Relaxed structures: Cs2HgF5

In Cs2HgF5, every Cs atom was replaced by Na, K or Rb. Each began in the structure of Cs2HgF5, and the atoms and the lattice relaxed within its symmetry.

Cs2HgF5 (P4/mmm), relaxed in vdW-DF3-opt2 (Quantum ESPRESSO):
{"group": "P4/mmm", "cell": {"a": 6.325, "c": 4.577}, "sites": [["Cs", "2e", 0, 0.5, 0.5], ["F", "1b", 0, 0, 0.5], ["F", "4j", 0.2388, 0.2388, 0], ["Hg", "1a", 0, 0, 0]]}

Cs2HgF5 (P4/mmm), relaxed in HSE12 (our DFT code):
{"group": "P4/mmm", "cell": {"a": 6.42, "c": 4.678}, "sites": [["Cs", "2e", 0, 0.5, 0.5], ["F", "1b", 0, 0, 0.5], ["F", "4j", 0.2284, 0.2284, 0], ["Hg", "1a", 0, 0, 0]]}

Cs2HgF5 (P4/mmm), relaxed in LDA (SIESTA):
{"group": "P4/mmm", "cell": {"a": 6.041, "c": 4.436}, "sites": [["Cs", "2e", 0, 0.5, 0.5], ["F", "1b", 0, 0, 0.5], ["F", "4j", 0.2475, 0.2475, 0], ["Hg", "1a", 0, 0, 0]]}

Na2HgF5 (P4/mmm), unstable to distortion according to a learned potential, relaxed in PBEsol (our DFT code):
{"group": "P4/mmm", "cell": {"a": 5.721, "c": 4.352}, "sites": [["F", "1b", 0, 0, 0.5], ["F", "4j", 0.2594, 0.2594, 0], ["Hg", "1a", 0, 0, 0], ["Na", "2e", 0, 0.5, 0.5]]}

Na2HgF5 (P4/mmm), unstable to distortion according to a learned potential, relaxed in r2SCAN+SOC (our DFT code):
{"group": "P4/mmm", "cell": {"a": 5.678, "c": 4.385}, "sites": [["F", "1b", 0, 0, 0.5], ["F", "4j", 0.26, 0.26, 0], ["Hg", "1a", 0, 0, 0], ["Na", "2e", 0, 0.5, 0.5]]}

Na2HgF5 (P4/mmm), unstable to distortion according to a learned potential, relaxed in HSE06 (our DFT code):
{"group": "P4/mmm", "cell": {"a": 5.71, "c": 4.47}, "sites": [["F", "1b", 0, 0, 0.5], ["F", "4j", 0.2563, 0.2563, 0], ["Hg", "1a", 0, 0, 0], ["Na", "2e", 0, 0.5, 0.5]]}

K2HgF5 (P4/mmm), unstable to distortion according to a learned potential, relaxed in PBEsol (our DFT code):
{"group": "P4/mmm", "cell": {"a": 5.961, "c": 4.404}, "sites": [["F", "1b", 0, 0, 0.5], ["F", "4j", 0.25, 0.25, 0], ["Hg", "1a", 0, 0, 0], ["K", "2e", 0, 0.5, 0.5]]}

K2HgF5 (P4/mmm), unstable to distortion according to a learned potential, relaxed in r2SCAN+SOC (our DFT code):
{"group": "P4/mmm", "cell": {"a": 5.897, "c": 4.448}, "sites": [["F", "1b", 0, 0, 0.5], ["F", "4j", 0.2513, 0.2513, 0], ["Hg", "1a", 0, 0, 0], ["K", "2e", 0, 0.5, 0.5]]}

K2HgF5 (P4/mmm), unstable to distortion according to a learned potential, relaxed in HSE06 (our DFT code):
{"group": "P4/mmm", "cell": {"a": 5.962, "c": 4.545}, "sites": [["F", "1b", 0, 0, 0.5], ["F", "4j", 0.2464, 0.2464, 0], ["Hg", "1a", 0, 0, 0], ["K", "2e", 0, 0.5, 0.5]]}

Rb2HgF5 (P4/mmm), unstable to distortion according to a learned potential, relaxed in PBEsol (our DFT code):
{"group": "P4/mmm", "cell": {"a": 6.135, "c": 4.447}, "sites": [["F", "1b", 0, 0, 0.5], ["F", "4j", 0.2433, 0.2433, 0], ["Hg", "1a", 0, 0, 0], ["Rb", "2e", 0, 0.5, 0.5]]}

Rb2HgF5 (P4/mmm), unstable to distortion according to a learned potential, relaxed in vdW-DF3-opt2 (Quantum ESPRESSO):
{"group": "P4/mmm", "cell": {"a": 6.07, "c": 4.481}, "sites": [["F", "1b", 0, 0, 0.5], ["F", "4j", 0.2488, 0.2488, 0], ["Hg", "1a", 0, 0, 0], ["Rb", "2e", 0, 0.5, 0.5]]}

Rb2HgF5 (P4/mmm), unstable to distortion according to a learned potential, relaxed in r2SCAN+SOC (our DFT code):
{"group": "P4/mmm", "cell": {"a": 6.076, "c": 4.507}, "sites": [["F", "1b", 0, 0, 0.5], ["F", "4j", 0.2442, 0.2442, 0], ["Hg", "1a", 0, 0, 0], ["Rb", "2e", 0, 0.5, 0.5]]}

Rb2HgF5 (P4/mmm), unstable to distortion according to a learned potential, relaxed in HSE12 (our DFT code):
{"group": "P4/mmm", "cell": {"a": 6.131, "c": 4.591}, "sites": [["F", "1b", 0, 0, 0.5], ["F", "4j", 0.2389, 0.2389, 0], ["Hg", "1a", 0, 0, 0], ["Rb", "2e", 0, 0.5, 0.5]]}

Rb2HgF5 (P4/mmm), unstable to distortion according to a learned potential, relaxed in HSE06 (our DFT code):
{"group": "P4/mmm", "cell": {"a": 6.152, "c": 4.601}, "sites": [["F", "1b", 0, 0, 0.5], ["F", "4j", 0.2391, 0.2391, 0], ["Hg", "1a", 0, 0, 0], ["Rb", "2e", 0, 0.5, 0.5]]}

Rb2HgF5 (P4/mmm), unstable to distortion according to a learned potential, relaxed in LDA (SIESTA):
{"group": "P4/mmm", "cell": {"a": 5.794, "c": 4.362}, "sites": [["F", "1b", 0, 0, 0.5], ["F", "4j", 0.2579, 0.2579, 0], ["Hg", "1a", 0, 0, 0], ["Rb", "2e", 0, 0.5, 0.5]]}

Rb2HgF5 (P4/mmm), held on the lattice of Cs2HgF5, relaxed in r2SCAN (our DFT code):
{"group": "P4/mmm", "cell": {"a": 6.369, "c": 4.601}, "sites": [["F", "1b", 0, 0, 0.5], ["F", "4j", 0.2337, 0.2337, 0], ["Hg", "1a", 0, 0, 0], ["Rb", "2e", 0, 0.5, 0.5]]}

Rb2HgF5 (P4/mmm), held on the lattice of Cs2HgF5, relaxed in PBEsol (our DFT code):
{"group": "P4/mmm", "cell": {"a": 6.389, "c": 4.529}, "sites": [["F", "1b", 0, 0, 0.5], ["F", "4j", 0.2338, 0.2338, 0], ["Hg", "1a", 0, 0, 0], ["Rb", "2e", 0, 0.5, 0.5]]}

Rb2HgF5 (P4/mmm), held on the lattice of Cs2HgF5, relaxed in r2SCAN+SOC (our DFT code):
{"group": "P4/mmm", "cell": {"a": 6.37, "c": 4.602}, "sites": [["F", "1b", 0, 0, 0.5], ["F", "4j", 0.2331, 0.2331, 0], ["Hg", "1a", 0, 0, 0], ["Rb", "2e", 0, 0.5, 0.5]]}

Rb2HgF5 (P4/mmm), held on the lattice of Cs2HgF5, relaxed in HSE06 (our DFT code):
{"group": "P4/mmm", "cell": {"a": 6.444, "c": 4.688}, "sites": [["F", "1b", 0, 0, 0.5], ["F", "4j", 0.2287, 0.2287, 0], ["Hg", "1a", 0, 0, 0], ["Rb", "2e", 0, 0.5, 0.5]]}
